Relaxed structures: CuAlO2

In CuAlO2, one Cu atom in 13 was replaced by P or Ti. All runs used one cell of 52 atoms, in which the atoms and the lattice relaxed.

P substituting for Cu in CuAlO2 (R-3m), 1 in 13, spin-polarized, relaxed in HSE06:
{"group": "R-3", "cell": {"a": 10.27, "c": 17.021}, "sites": [["Al", "3b", 0, 0, 0.5], ["Al", "18f", 0.0255, 0.5898, 0.1662], ["Al", "18f", 0.0515, 0.1805, 0.8306], ["Cu", "18f", 0.0426, 0.5942, 0.6671], ["Cu", "18f", 0.0514, 0.1805, 0.3343], ["O", "6c", 0, 0, 0.1134], ["O", "18f", 0.0272, 0.5901, 0.7777], ["O", "18f", 0.028, 0.5906, 0.5565], ["O", "18f", 0.0511, 0.1794, 0.4434], ["O", "18f", 0.0512, 0.1802, 0.2252], ["P", "3a", 0, 0, 0]]}

P substituting for Cu in CuAlO2 (R-3m), 1 in 13, spin-polarized, relaxed in PBEsol:
{"group": "R-3", "cell": {"a": 10.25, "c": 17.002}, "sites": [["Al", "3b", 0, 0, 0.5], ["Al", "18f", 0.0254, 0.5899, 0.1661], ["Al", "18f", 0.0514, 0.1803, 0.8301], ["Cu", "18f", 0.0456, 0.5951, 0.6672], ["Cu", "18f", 0.0511, 0.1807, 0.3346], ["O", "6c", 0, 0, 0.1142], ["O", "18f", 0.0276, 0.5901, 0.7774], ["O", "18f", 0.0285, 0.5907, 0.5569], ["O", "18f", 0.051, 0.1794, 0.4431], ["O", "18f", 0.0513, 0.1807, 0.2261], ["P", "3a", 0, 0, 0]]}

P substituting for Cu in CuAlO2 (R-3m), 1 in 13, spin-polarized, relaxed in r2SCAN:
{"group": "R-3", "cell": {"a": 10.236, "c": 17.043}, "sites": [["Al", "3b", 0, 0, 0.5], ["Al", "18f", 0.0254, 0.4355, 0.1661], ["Al", "18f", 0.0514, 0.8711, 0.8302], ["Cu", "18f", 0.0444, 0.4497, 0.6671], ["Cu", "18f", 0.0513, 0.8706, 0.3345], ["O", "6c", 0, 0, 0.1145], ["O", "18f", 0.0274, 0.4374, 0.7777], ["O", "18f", 0.0282, 0.4376, 0.5566], ["O", "18f", 0.0511, 0.8717, 0.4433], ["O", "18f", 0.0513, 0.8707, 0.2258], ["P", "3a", 0, 0, 0]]}

P substituting for Cu in CuAlO2 (R-3m), 1 in 13, spin-polarized, relaxed in r2SCAN+D3(BJ):
{"group": "R-3", "cell": {"a": 10.188, "c": 17.005}, "sites": [["Al", "3b", 0, 0, 0.5], ["Al", "18f", 0.0255, 0.5899, 0.1661], ["Al", "18f", 0.0514, 0.1804, 0.8303], ["Cu", "18f", 0.0441, 0.5946, 0.6671], ["Cu", "18f", 0.0513, 0.1807, 0.3345], ["O", "6c", 0, 0, 0.1143], ["O", "18f", 0.0273, 0.59, 0.7776], ["O", "18f", 0.0282, 0.5907, 0.5567], ["O", "18f", 0.0511, 0.1794, 0.4432], ["O", "18f", 0.0513, 0.1806, 0.2258], ["P", "3a", 0, 0, 0]]}

Ti substituting for Cu in CuAlO2 (R-3m), 1 in 13, spin-polarized, relaxed in HSE06:
{"group": "R-3", "cell": {"a": 10.303, "c": 17.045}, "sites": [["Al", "3b", 0, 0, 0.5], ["Al", "18f", 0.0259, 0.4361, 0.1664], ["Al", "18f", 0.0514, 0.8707, 0.8306], ["Cu", "18f", 0.0291, 0.4384, 0.6671], ["Cu", "18f", 0.0512, 0.871, 0.3341], ["O", "6c", 0, 0, 0.1144], ["O", "18f", 0.026, 0.4363, 0.7777], ["O", "18f", 0.0269, 0.4365, 0.5565], ["O", "18f", 0.051, 0.8719, 0.4434], ["O", "18f", 0.0514, 0.8707, 0.2248], ["Ti", "3a", 0, 0, 0]]}

Ti substituting for Cu in CuAlO2 (R-3m), 1 in 13, spin-polarized, relaxed in PBEsol:
{"group": "R-3", "cell": {"a": 10.282, "c": 17.021}, "sites": [["Al", "3b", 0, 0, 0.5], ["Al", "18f", 0.0259, 0.5897, 0.1665], ["Al", "18f", 0.0515, 0.1809, 0.8304], ["Cu", "18f", 0.0316, 0.5915, 0.6671], ["Cu", "18f", 0.051, 0.1803, 0.3341], ["O", "6c", 0, 0, 0.1136], ["O", "18f", 0.0261, 0.5899, 0.7774], ["O", "18f", 0.0273, 0.5905, 0.5568], ["O", "18f", 0.051, 0.1792, 0.443], ["O", "18f", 0.0514, 0.1804, 0.2252], ["Ti", "3a", 0, 0, 0]]}

Ti substituting for Cu in CuAlO2 (R-3m), 1 in 13, spin-polarized, relaxed in r2SCAN:
{"group": "R-3", "cell": {"a": 10.266, "c": 17.063}, "sites": [["Al", "3b", 0, 0, 0.5], ["Al", "18f", 0.0259, 0.4361, 0.1664], ["Al", "18f", 0.0514, 0.8707, 0.8305], ["Cu", "18f", 0.0295, 0.4386, 0.6671], ["Cu", "18f", 0.0511, 0.8707, 0.3342], ["O", "6c", 0, 0, 0.1144], ["O", "18f", 0.026, 0.4364, 0.7776], ["O", "18f", 0.0271, 0.4366, 0.5565], ["O", "18f", 0.051, 0.8719, 0.4433], ["O", "18f", 0.0514, 0.8707, 0.225], ["Ti", "3a", 0, 0, 0]]}

Ti substituting for Cu in CuAlO2 (R-3m), 1 in 13, spin-polarized, relaxed in r2SCAN+D3(BJ):
{"group": "R-3", "cell": {"a": 10.218, "c": 17.026}, "sites": [["Al", "3b", 0, 0, 0.5], ["Al", "18f", 0.0259, 0.5898, 0.1664], ["Al", "18f", 0.0514, 0.1807, 0.8305], ["Cu", "18f", 0.0291, 0.5908, 0.6671], ["Cu", "18f", 0.0512, 0.1805, 0.3342], ["O", "6c", 0, 0, 0.1143], ["O", "18f", 0.026, 0.5897, 0.7775], ["O", "18f", 0.0271, 0.5904, 0.5567], ["O", "18f", 0.051, 0.1791, 0.4432], ["O", "18f", 0.0514, 0.1807, 0.2251], ["Ti", "3a", 0, 0, 0]]}
